Monoclinic Pb3Sn2ZnS6 from first principles

Pb3Sn2ZnS6 was derived from Pb3Sn2HgSe6 (C2/m) by replacing Se by S, then replacing Hg by Zn.

How was it computed?
The DFT code relaxed the cell in PBEsol, with the DFT code's soft PAW datasets, plane waves to 420 eV, Gaussian smearing of 0.02 eV. A copy was also relaxed with the hybrid HSE06 and the machine-learned potential PET-OMAD-S.

Computing times, on virtual CPUs of a shared AMD EPYC server
Method | k-points | One run
PBEsol | 6×3×6 | 46 s on 1 CPU
r2SCAN | 6×3×6 | 42 s on 1 CPU
PBEsol0 | 4×2×4 | 84 s on 2 CPUs
HSE06 | 4×2×4 | 76 s on 2 CPUs
PET-OMAD-S | n/a | under 1 s on 1 CPU
One run is the wall time to compute the 12-atom cell from scratch, at fixed geometry with those k-points, plus any analysis of its bands, orbitals and charges, which differs between methods. Semilocal runs correct the energies, forces and stresses of PBEsol0 and HSE06 for a coarse k-mesh, and a single run's time leaves them out.

A machine-learned potential finds that this structure, once disturbed, distorts and gains at least 20 meV per atom. Spin-orbit coupling is left out of the properties listed below, though the crystal holds Pb. The formation energy's elemental references include the S8 molecule. The HSE06 k-mesh is coarse, which can put its gap about 0.1 eV off.

Where are the atoms?
The crystal is monoclinic (C2/m). Its primitive cell in extended XYZ format, in Å:
12
Lattice="0 4.0805 0 -2.2669 0 7.8319 8.907 -2.0402 -0.3299" pbc="T T T"
S 1.068 0 4.627
S 5.572 2.04 2.875
S 2.795 0 0.788
S 3.845 2.04 6.714
S 7.158 0 5.402
S -0.518 2.04 2.1
Sn 5.715 0 1.026
Sn 0.925 2.04 6.476
Zn -1.133 0 3.916
Pb 0 0 0
Pb 4.466 0 4.824
Pb 2.175 2.04 2.678

What does the calculation predict?
Property | PBEsol | HSE06 | PET-OMAD-S
Band gap (eV) | 0.05 | 0.74 | n/a
Formation energy (eV/atom) | −0.500 | −0.489 | −0.499
Volume per atom (Å³) | 23.47 | 24.80 | 23.44
Bulk modulus (GPa) | 49 | n/a | 48

The PBEsol gap is so narrow that the bands may be crossed or inverted. The hybrid PBEsol0 in a DFT program disagrees on the band gap, giving 1.15 eV.

What is known of its stability?
At 0 K, PBEsol finds it unstable, with imaginary vibration at the zone centre (down to 89i cm⁻¹).